Relaxed structures: Cd4Hg4Te7Se

Biaxial strain was applied to Cd4Hg4Te7Se in the (10-10) plane. Positive strain is tensile. The atoms and the rest of the lattice relaxed, so that the only stress is the imposed one.

Cd4Hg4Te7Se (P3m1), +0.8% biaxial strain in the (10-10) plane, relaxed in PBEsol (VASP):
{"group": "Cm", "cell": {"a": 15.666, "b": 9.198, "c": 7.536, "beta": 90.04}, "sites": [["Cd", "2a", 0.1669, 0.5, 0.5048], ["Cd", "2a", 0.1732, 0, 0.503], ["Cd", "4b", 0.4134, 0.2396, 0.503], ["Hg", "2a", 0.3334, 0, 0.9784], ["Hg", "2a", 0.3337, 0.5, 0], ["Hg", "4b", 0.0831, 0.2494, 0.0008], ["Se", "2a", 0.3343, 0, 0.6209], ["Te", "2a", 0.1654, 0.5, 0.1299], ["Te", "2a", 0.1679, 0, 0.1264], ["Te", "2a", 0.3362, 0.5, 0.6252], ["Te", "4b", 0.084, 0.2484, 0.6257], ["Te", "4b", 0.414, 0.2463, 0.1263]]}

Cd4Hg4Te7Se (P3m1), +1.6% biaxial strain in the (10-10) plane, relaxed in PBEsol (VASP):
{"group": "Cm", "cell": {"a": 15.539, "b": 9.271, "c": 7.596, "beta": 90.05}, "sites": [["Cd", "2a", 0.1674, 0.5, 0.5038], ["Cd", "2a", 0.1731, 0, 0.5023], ["Cd", "4b", 0.4137, 0.2394, 0.5023], ["Hg", "2a", 0.3332, 0, 0.9777], ["Hg", "2a", 0.3334, 0.5, 0.9987], ["Hg", "4b", 0.0829, 0.2494, 0.0003], ["Se", "2a", 0.3354, 0, 0.6217], ["Te", "2a", 0.1641, 0.5, 0.1305], ["Te", "2a", 0.1666, 0, 0.1271], ["Te", "2a", 0.3378, 0.5, 0.6258], ["Te", "4b", 0.0853, 0.2487, 0.6268], ["Te", "4b", 0.4126, 0.2464, 0.1269]]}

Cd4Hg4Te7Se (P3m1), +2.4% biaxial strain in the (10-10) plane, relaxed in PBEsol (VASP):
{"group": "Cm", "cell": {"a": 15.416, "b": 9.345, "c": 7.656, "beta": 90.05}, "sites": [["Cd", "2a", 0.1679, 0.5, 0.5029], ["Cd", "2a", 0.1731, 0, 0.5017], ["Cd", "4b", 0.4141, 0.2392, 0.5016], ["Hg", "2a", 0.333, 0.5, 0.9972], ["Hg", "2a", 0.3331, 0, 0.9772], ["Hg", "4b", 0.0826, 0.2493, 0.9998], ["Se", "2a", 0.3366, 0, 0.6225], ["Te", "2a", 0.1627, 0.5, 0.1311], ["Te", "2a", 0.1653, 0, 0.1278], ["Te", "2a", 0.3394, 0.5, 0.6264], ["Te", "4b", 0.0867, 0.249, 0.6278], ["Te", "4b", 0.4111, 0.2466, 0.1274]]}

Cd4Hg4Te7Se (P3m1), +2.4% biaxial strain in the (10-10) plane, other dimensions held, relaxed in PBEsol (VASP):
{"group": "Cm", "cell": {"a": 15.806, "b": 9.345, "c": 7.656, "beta": 90.0}, "sites": [["Cd", "2a", 0.3267, 0, 0.4971], ["Cd", "2a", 0.333, 0.5, 0.4958], ["Cd", "4b", 0.0865, 0.2396, 0.4972], ["Hg", "2a", 0.1666, 0.5, 0.0005], ["Hg", "2a", 0.1667, 0, 0.0198], ["Hg", "4b", 0.4168, 0.2496, 0.9996], ["Se", "2a", 0.1653, 0, 0.3783], ["Te", "2a", 0.1636, 0.5, 0.3745], ["Te", "2a", 0.3328, 0, 0.8739], ["Te", "2a", 0.3351, 0.5, 0.8704], ["Te", "4b", 0.0863, 0.2467, 0.8741], ["Te", "4b", 0.4155, 0.2487, 0.374]]}
